Monoclinic La3SmCr4O12 from first principles

The starting structure is Materials Project mp-1223143.

VASP relaxed the atoms and the lattice in PBE+U, with PBE PAW potentials (O, Cr_pv, La, Sm_3), a 520 eV cutoff, Gaussian smearing of 0.05 eV, U = 3.7 eV on Cr d and 4×3×4 k-points along the computed cell's own vectors. r2SCAN was run once at that geometry, with no U, from the same starting spins. Its potential for Cr has the 3p shell in the core. The spins are collinear and spin–orbit coupling is left out, so no moment has an orbital part. An atom's moment is the part within a sphere round it, so the atoms' moments needn't add up to the cell's. In a test, such moments on V to Ni lay typically 0.2 to 0.4 μB from measured ordered moments. In a test, a search of spin orders like the one below ended with antiparallel spins for three in four known antiferromagnets, and with parallel ones for seven in eight ferromagnets.

Computing times, on virtual CPUs of a shared Intel Xeon server
Method | k-points | Work | Runs | Total CPU time
PBE+U (VASP) | 4×3×4 | 1 cell of 20 atoms, relaxed | 6 | 2.7 h
r2SCAN (VASP) | 4×3×4 | 1 cell of 20 atoms, fixed geometry | 1 | 61 min
A total includes any relaxation, mostly from another method's geometry, and further runs for band edges, spin states, other properties or references, whose cells and meshes can differ.

The 4f electrons of Sm are frozen in the core, as in Sm³⁺, so no computed moment includes theirs. By Hund's rules the free ion has 0.71 μB, from spin and orbit together, and a crystal's field can lower that. The PBE+U formation energy is against the pure elements, each relaxed by the same method but with no U on Cr. It includes the fitted corrections of Wang et al. (2021) that the Materials Project uses: −0.687 eV for each O and −1.999 eV for each Cr. In a test on known compounds, such values lay typically 0.05 eV per atom from measured enthalpies, and over 0.18 in one case of ten. It doesn't show whether the crystal is stable against other compounds.

The crystal is monoclinic (Pm). Its 20-atom cell in fractional coordinates:
a, b, c = 5.525, 7.848, 5.606 Å; α, β, γ = 90°, 90.08°, 90°
O 0.5795 0 0.9712
O 0.9057 0 0.4823
O 0.4204 0.5 0.0199
O 0.0786 0.5 0.5167
O 0.2145 0.2041 0.785
O 0.294 0.7988 0.2934
O 0.7921 0.7084 0.209
O 0.7102 0.2911 0.7108
O 0.7921 0.2916 0.209
O 0.7102 0.7089 0.7108
O 0.2145 0.7959 0.785
O 0.294 0.2012 0.2934
Cr 0.9994 0.2478 0.4994
Cr 0.5007 0.7516 0.001
Cr 0.9994 0.7522 0.4994
Cr 0.5007 0.2484 0.001
La 0.0082 0 0.0405
La 0.5081 0.5 0.462
La 0.9904 0.5 0.9593
Sm 0.4875 0 0.5507

Spin moments in μB, without the 4f electrons of Sm, in the same order of atoms:
PBE+U: 0.00 0.00 0.00 0.00 0.00 0.00 0.00 0.00 0.00 0.00 0.00 0.00 2.88 2.88 −2.88 −2.88 0.00 0.00 0.00 0.00
r2SCAN: 0.00 0.00 0.00 0.00 0.00 0.00 0.00 0.00 0.00 0.00 0.00 0.00 2.79 2.78 −2.79 −2.78 0.00 0.00 0.00 0.00

Net spin moment of the 20-atom cell, without the 4f electrons of Sm: PBE+U gives 0.00 μB, r2SCAN gives 0.00 μB
Formation energy: PBE+U gives −3.188 eV/atom
Volume: PBE+U gives 12.15 Å³ per atom

In PBE+U the state given has antiparallel spins that cancel, and a gap at the computed k-points. Its spins started with sizes of 4 μB on Cr. The crystal was first relaxed from a start with parallel spins, and two other patterns of signs were then tried at that geometry. The lower lay 29 meV per atom of Cr below the first state, so it was relaxed in its turn and is the one given. The first had parallel spins, with a net moment of 12.00 μB for this cell. An order that wasn't tried may lie lower. The relaxation kept the symmetry of the atoms and their starting spins. Any distortions of under 0.02 Å were then averaged out.